Relaxed structures: Cu2ZnSiS4

In Cu2ZnSiS4, one Si atom in 4 was replaced by C or Cd. All runs used one cell of 32 atoms, in which the atoms and the lattice relaxed.

Cu2ZnSiS4 (Pmn21), relaxed in r2SCAN+D4+SOC:
{"group": "Pmn2_1", "cell": {"a": 7.28, "b": 6.381, "c": 6.093}, "sites": [["Cu", "4b", 0.2479, 0.1719, 0.003], ["S", "2a", 0, 0.3549, 0.8764], ["S", "2a", 0, 0.6804, 0.3437], ["S", "4b", 0.2375, 0.8346, 0.8738], ["Si", "2a", 0, 0.6704, 0.9925], ["Zn", "2a", 0, 0.3479, 0.4936]]}

C substituting for Si in Cu2ZnSiS4 (Pmn21), 1 in 4, relaxed in r2SCAN:
32
Lattice="0 6.3419 6.0503 0 -6.3482 6.0568 7.2356 -0.0031 6.0535" pbc="T T T"
Cu 1.77 1.122 2.897
Zn 0 -2.235 3.168
S 1.912 -1.012 3.784
S 0 2 4.017
S 0 -4.307 4.205
Cu 5.521 -1.003 6.048
C 0 -4.255 6.094
Cu 1.725 -1.165 6.053
Si 0 2.059 6.149
Zn 3.668 2.208 6.081
S 1.522 -5.183 6.731
S 0 -2.493 6.706
S 5.714 1.162 6.728
S 1.734 1.006 6.862
S 0 4.058 6.875
S 3.663 -1.994 6.971
Zn 0 -2.294 9.042
Cu 5.466 1.119 8.951
Si 3.616 -2.086 9.111
Cu 1.749 1.111 9.143
Si 3.619 4.26 9.108
S 3.599 -4.106 9.797
S 1.862 -1.082 9.825
S 5.323 -1.016 9.837
S 3.637 2.239 9.794
S 5.374 5.263 9.822
Cu 5.51 -1.168 12.106
Cu 1.714 -1.006 12.101
Zn 3.567 2.205 12.135
S 5.502 1.003 12.915
S 3.573 -1.997 13.025
Cu 5.487 1.108 15.197

C substituting for Si in Cu2ZnSiS4 (Pmn21), 1 in 4, relaxed in PBEsol:
32
Lattice="0 6.2827 6.0081 0 -6.2886 6.0142 7.1937 -0.0029 6.0111" pbc="T T T"
Cu 1.761 1.118 2.877
Zn 0 -2.212 3.148
S 1.891 -0.985 3.765
S 0 1.972 3.974
S 0 -4.275 4.168
C 0 -4.217 6.049
Cu 1.722 -1.157 6.009
Cu 5.492 -1 6.002
Zn 3.644 2.184 6.041
Si 0 2.04 6.11
S 0 -2.459 6.65
S 1.513 -5.14 6.685
S 5.68 1.146 6.682
S 1.734 0.981 6.827
S 0 4.044 6.831
S 3.645 -1.963 6.903
Cu 5.433 1.115 8.889
Zn 0 -2.272 8.97
Si 3.596 -2.066 9.049
Si 3.597 4.22 9.046
Cu 1.744 1.104 9.083
S 3.575 -4.093 9.728
S 3.618 2.193 9.725
S 1.838 -1.06 9.765
S 5.303 -0.988 9.777
S 5.355 5.226 9.762
Cu 5.471 -1.16 12.02
Cu 1.702 -1.003 12.013
Zn 3.55 2.181 12.052
S 5.46 0.978 12.839
S 3.548 -1.966 12.915
Cu 5.45 1.101 15.095

C substituting for Si in Cu2ZnSiS4 (Pmn21), 1 in 4, relaxed in r2SCAN+D4+SOC:
32
Lattice="0 6.3136 6.028 0 -6.3198 6.0344 7.2027 -0.0031 6.0312" pbc="T T T"
Cu 1.762 1.117 2.885
Zn 0 -2.222 3.157
S 1.902 -1.004 3.772
S 0 1.99 4.002
S 0 -4.287 4.188
Cu 1.717 -1.159 6.03
Cu 5.497 -0.999 6.024
C 0 -4.236 6.071
Si 0 2.05 6.127
Zn 3.651 2.196 6.059
S 1.517 -5.162 6.706
S 0 -2.479 6.682
S 5.686 1.155 6.703
S 1.73 0.999 6.839
S 3.647 -1.984 6.943
S 0 4.043 6.853
Cu 5.44 1.114 8.917
Zn 0 -2.284 9.006
Si 3.6 -2.076 9.078
Cu 1.741 1.106 9.109
Si 3.603 4.241 9.074
S 3.582 -4.091 9.762
S 1.85 -1.076 9.79
S 5.301 -1.007 9.803
S 3.621 2.225 9.759
S 5.353 5.241 9.787
Cu 5.486 -1.162 12.061
Cu 1.706 -1.002 12.055
Zn 3.552 2.193 12.09
S 5.473 0.996 12.87
S 3.555 -1.987 12.974
Cu 5.462 1.103 15.14

C substituting for Si in Cu2ZnSiS4 (Pmn21), 1 in 4, relaxed in HSE06:
32
Lattice="0 6.41 6.0846 0 -6.4164 6.0912 7.2711 -0.0032 6.0879" pbc="T T T"
Cu 1.777 1.135 2.919
Zn 0 -2.262 3.2
S 1.933 -1.034 3.792
S 0 2.027 4.06
S 0 -4.343 4.26
C 0 -4.301 6.129
Cu 1.743 -1.181 6.088
Cu 5.563 -1.02 6.078
Zn 3.684 2.248 6.116
Si 0 2.078 6.188
S 1.506 -5.219 6.75
S 0 -2.557 6.743
S 5.765 1.194 6.747
S 1.734 1.029 6.886
S 0 4.066 6.926
S 3.686 -2.022 7.028
Cu 5.494 1.132 9.007
Zn 0 -2.335 9.101
Si 3.634 -2.107 9.163
Cu 1.766 1.12 9.2
Si 3.637 4.307 9.159
S 3.656 2.294 9.85
S 3.615 -4.119 9.853
S 1.879 -1.107 9.862
S 5.338 -1.037 9.88
S 5.392 5.306 9.859
Cu 5.528 -1.184 12.176
Cu 1.708 -1.023 12.166
Zn 3.587 2.245 12.204
S 5.537 1.026 12.974
S 3.585 -2.025 13.116
Cu 5.505 1.117 15.288

Cd substituting for Si in Cu2ZnSiS4 (Pmn21), 1 in 4, relaxed in r2SCAN:
32
Lattice="0 6.4847 6.191 0 -6.4631 6.1684 7.3756 0.0108 6.1797" pbc="T T T"
Zn 0 -2.284 3.029
Cu 1.905 1.107 3.137
S 1.921 -1.111 3.886
S 0 2.1 4.001
Cd 0 -4.328 6.199
Cu 1.844 -1.064 6.201
Cu 5.455 -1.128 6.2
Si 0 2.178 6.169
Zn 3.724 2.217 6.25
S 0 4.232 6.839
S 1.741 1.139 6.89
S 0 -2.001 7.042
S 1.984 -5.533 7.07
S 5.391 0.941 7.081
S 3.638 -2.108 7.164
Cu 1.896 1.13 9.194
Zn 0 -2.144 9.304
Si 3.696 -2.12 9.332
Cu 5.47 1.117 9.317
Si 3.68 4.354 9.343
S 0 2.061 9.927
S 3.715 -4.15 10.054
S 5.454 -1.101 10.065
S 1.988 -1.037 10.076
S 3.66 2.324 10.065
S 5.387 5.437 10.087
Cu 1.92 -1.117 12.379
Cu 5.532 -1.053 12.38
Zn 3.652 2.228 12.43
S 5.634 1.15 13.07
S 3.737 -2.098 13.344
Cu 5.48 1.141 15.374

Cd substituting for Si in Cu2ZnSiS4 (Pmn21), 1 in 4, relaxed in PBEsol:
32
Lattice="0 6.4203 6.1448 0 -6.3971 6.1204 7.3285 0.0116 6.1326" pbc="T T T"
Zn 0 -2.252 3.008
Cu 1.893 1.089 3.121
S 1.899 -1.084 3.869
S 0 2.068 3.955
Cu 5.424 -1.119 6.142
Cu 1.834 -1.05 6.144
Si 0 2.158 6.129
Cd 0 -4.28 6.153
Zn 3.704 2.197 6.199
S 0 4.219 6.794
S 1.746 1.114 6.854
S 1.962 -5.482 7.024
S 0 -1.973 6.982
S 5.367 0.927 7.036
S 3.614 -2.073 7.086
Cu 1.881 1.115 9.119
Zn 0 -2.125 9.236
Si 3.67 -2.098 9.259
Cu 5.436 1.1 9.254
Si 3.659 4.31 9.272
S 0 2.036 9.855
S 3.692 -4.135 9.974
S 5.43 -1.072 10.002
S 1.959 -1.008 10.008
S 3.636 2.274 9.986
S 5.369 5.401 10.02
Cu 1.905 -1.107 12.274
Cu 5.495 -1.038 12.277
Zn 3.625 2.208 12.331
S 5.583 1.126 12.987
S 3.714 -2.062 13.218
Cu 5.448 1.127 15.252

Cd substituting for Si in Cu2ZnSiS4 (Pmn21), 1 in 4, relaxed in r2SCAN+D4+SOC:
32
Lattice="0 6.4567 6.1684 0 -6.4334 6.144 7.3396 0.0116 6.1562" pbc="T T T"
Zn 0 -2.27 3.016
Cu 1.895 1.102 3.129
S 1.908 -1.104 3.872
S 0 2.092 3.985
Si 0 2.169 6.147
Cd 0 -4.305 6.174
Cu 1.837 -1.057 6.173
Cu 5.429 -1.124 6.173
Zn 3.709 2.208 6.225
S 0 4.218 6.816
S 1.737 1.133 6.866
S 1.972 -5.51 7.044
S 0 -1.989 7.016
S 3.62 -2.098 7.135
S 5.368 0.935 7.057
Cu 1.889 1.124 9.156
Zn 0 -2.132 9.271
Si 3.678 -2.11 9.296
Cu 5.444 1.113 9.285
Si 3.662 4.335 9.308
S 0 2.052 9.889
S 3.698 -4.133 10.018
S 5.432 -1.092 10.029
S 1.975 -1.027 10.039
S 3.642 2.312 10.03
S 5.364 5.418 10.051
Cu 1.91 -1.113 12.329
Cu 5.502 -1.045 12.329
Zn 3.631 2.22 12.381
S 5.603 1.144 13.022
S 3.72 -2.087 13.291
Cu 5.451 1.135 15.313
